Relaxed structures: Ta2O5

Hydrostatic pressure was applied to Ta2O5. The atoms and the lattice relaxed at each pressure.

Ta2O5 (Cmmm), relaxed in vdW-DF2 (SIESTA):
{"group": "Cmmm", "cell": {"a": 3.895, "b": 13.342, "c": 3.919}, "sites": [["O", "2a", 0, 0, 0], ["O", "4i", 0, 0.3154, 0], ["O", "4j", 0, 0.1481, 0.5], ["Ta", "4i", 0, 0.1445, 0]]}

Ta2O5 (Cmmm), at 1.5 GPa, relaxed in PBEsol (VASP):
{"group": "Cmmm", "cell": {"a": 3.836, "b": 12.987, "c": 3.859}, "sites": [["O", "2a", 0, 0, 0], ["O", "4i", 0, 0.3149, 0], ["O", "4j", 0, 0.1498, 0.5], ["Ta", "4i", 0, 0.1462, 0]]}

Ta2O5 (Cmmm), at 1.5 GPa, relaxed in LDA (Quantum ESPRESSO):
{"group": "Cmmm", "cell": {"a": 3.81, "b": 12.899, "c": 3.836}, "sites": [["O", "2a", 0, 0, 0], ["O", "4i", 0, 0.3147, 0], ["O", "4j", 0, 0.1507, 0.5], ["Ta", "4i", 0, 0.1464, 0]]}

Ta2O5 (Cmmm), at 1.5 GPa, relaxed in r2SCAN (VASP):
{"group": "Cmmm", "cell": {"a": 3.836, "b": 13.027, "c": 3.858}, "sites": [["O", "2b", 0, 0.5, 0], ["O", "4i", 0, 0.1851, 0], ["O", "4j", 0, 0.3504, 0.5], ["Ta", "4i", 0, 0.3542, 0]]}

Ta2O5 (Cmmm), at 1.5 GPa, relaxed in vdW-DF2 (SIESTA):
{"group": "Cmmm", "cell": {"a": 3.885, "b": 13.307, "c": 3.912}, "sites": [["O", "2a", 0, 0, 0], ["O", "4i", 0, 0.3154, 0], ["O", "4j", 0, 0.1482, 0.5], ["Ta", "4i", 0, 0.1446, 0]]}

Ta2O5 (Cmmm), at 3 GPa, relaxed in PBEsol (VASP):
{"group": "Cmmm", "cell": {"a": 3.828, "b": 12.958, "c": 3.852}, "sites": [["O", "2a", 0, 0, 0], ["O", "4i", 0, 0.315, 0], ["O", "4j", 0, 0.1501, 0.5], ["Ta", "4i", 0, 0.1463, 0]]}

Ta2O5 (Cmmm), at 3 GPa, relaxed in LDA (Quantum ESPRESSO):
{"group": "Cmmm", "cell": {"a": 3.801, "b": 12.872, "c": 3.83}, "sites": [["O", "2b", 0, 0.5, 0], ["O", "4i", 0, 0.1853, 0], ["O", "4j", 0, 0.349, 0.5], ["Ta", "4i", 0, 0.3535, 0]]}

Ta2O5 (Cmmm), at 3 GPa, relaxed in vdW-DF2 (SIESTA):
{"group": "Cmmm", "cell": {"a": 3.874, "b": 13.275, "c": 3.905}, "sites": [["O", "2a", 0, 0, 0], ["O", "4i", 0, 0.3154, 0], ["O", "4j", 0, 0.1483, 0.5], ["Ta", "4i", 0, 0.1446, 0]]}

Ta2O5 (Cmmm), at 4.5 GPa, relaxed in PBEsol (VASP):
{"group": "Cmmm", "cell": {"a": 3.819, "b": 12.928, "c": 3.845}, "sites": [["O", "2a", 0, 0, 0], ["O", "4i", 0, 0.3151, 0], ["O", "4j", 0, 0.1503, 0.5], ["Ta", "4i", 0, 0.1463, 0]]}

Ta2O5 (Cmmm), at 4.5 GPa, relaxed in LDA (Quantum ESPRESSO):
{"group": "Cmmm", "cell": {"a": 3.794, "b": 12.844, "c": 3.823}, "sites": [["O", "2a", 0, 0, 0], ["O", "4i", 0, 0.3148, 0], ["O", "4j", 0, 0.1513, 0.5], ["Ta", "4i", 0, 0.1465, 0]]}

Ta2O5 (Cmmm), at 4.5 GPa, relaxed in r2SCAN (VASP):
{"group": "Cmmm", "cell": {"a": 3.819, "b": 12.97, "c": 3.845}, "sites": [["O", "2b", 0, 0.5, 0], ["O", "4i", 0, 0.185, 0], ["O", "4j", 0, 0.3501, 0.5], ["Ta", "4i", 0, 0.3542, 0]]}

Ta2O5 (Cmmm), at 4.5 GPa, relaxed in vdW-DF2 (SIESTA):
{"group": "Cmmm", "cell": {"a": 3.864, "b": 13.244, "c": 3.898}, "sites": [["O", "2b", 0, 0.5, 0], ["O", "4i", 0, 0.1846, 0], ["O", "4j", 0, 0.3516, 0.5], ["Ta", "4i", 0, 0.3554, 0]]}

Ta2O5 (Cmmm), at 6 GPa, relaxed in PBEsol (VASP):
{"group": "Cmmm", "cell": {"a": 3.811, "b": 12.9, "c": 3.839}, "sites": [["O", "2b", 0, 0.5, 0], ["O", "4i", 0, 0.1849, 0], ["O", "4j", 0, 0.3494, 0.5], ["Ta", "4i", 0, 0.3537, 0]]}

Ta2O5 (Cmmm), at 6 GPa, relaxed in LDA (Quantum ESPRESSO):
{"group": "Cmmm", "cell": {"a": 3.786, "b": 12.818, "c": 3.817}, "sites": [["O", "2a", 0, 0, 0], ["O", "4i", 0, 0.3149, 0], ["O", "4j", 0, 0.1516, 0.5], ["Ta", "4i", 0, 0.1465, 0]]}

Ta2O5 (Cmmm), at 6 GPa, relaxed in vdW-DF2 (SIESTA):
{"group": "Cmmm", "cell": {"a": 3.854, "b": 13.215, "c": 3.891}, "sites": [["O", "2a", 0, 0, 0], ["O", "4i", 0, 0.3153, 0], ["O", "4j", 0, 0.1485, 0.5], ["Ta", "4i", 0, 0.1446, 0]]}
